Orthorhombic MoSeTe from first principles

MoSeTe was derived from RuSeTe (Pmn21; itself made from RuTe2 by substitution) by replacing Ru by Mo.

Method
VASP relaxed the cell in PBE, with PBE PAW potentials (Se, Mo_sv, Te), a 450 eV cutoff, Gaussian smearing of 0.1 eV. A copy was also relaxed with the machine-learned potential PET-MAD-S 1.6.

Computing times, on virtual CPUs of a shared server
Method | k-points | One run
PBE (VASP) | 10×8×6 | 3.7 min on 1 CPU
PET-MAD-S 1.6 | n/a | under 1 s on 1 CPU
One run is the wall time to compute the 6-atom cell from scratch, at fixed geometry with those k-points, plus any analysis of its bands, orbitals and charges, which differs between methods.

The cell's proportions changed by 32% as it relaxed. The density of states is a broadened average over interpolated bands, and can be 20% or more from the value at the Fermi level itself. The orbitals' densities at the program's own Fermi level add up to more than the PBE density of states. Two such values in three are over 10% too low, and some by half.

Structure
The crystal is orthorhombic (Pmn21). Its primitive cell in extended XYZ format, in Å:
6
Lattice="3.3974 0 0 0 5.8207 0 0 0 6.6025" pbc="T T T"
Se 0 5.509 2.35
Se 1.699 0.311 5.651
Mo 0 4.476 0.006
Mo 1.699 1.345 3.307
Te 0 3.25 4.247
Te 1.699 2.571 0.945

Stability
At 0 K, PET-MAD-S 1.6 finds it unstable, with imaginary vibration in a supercell of 12 atoms (down to 73i cm⁻¹).

Properties
Method | Formation energy (eV/atom) | Volume per atom (Å³) | Bulk modulus (GPa) | Density of states at E_F (states/eV per atom)
PBE | −0.199 | 21.76 | n/a | 0.38
PET-MAD-S 1.6 | −0.250 | 21.74 | 95 | n/a

It has no band gap in PBE, and the states at the Fermi level are mainly Mo d.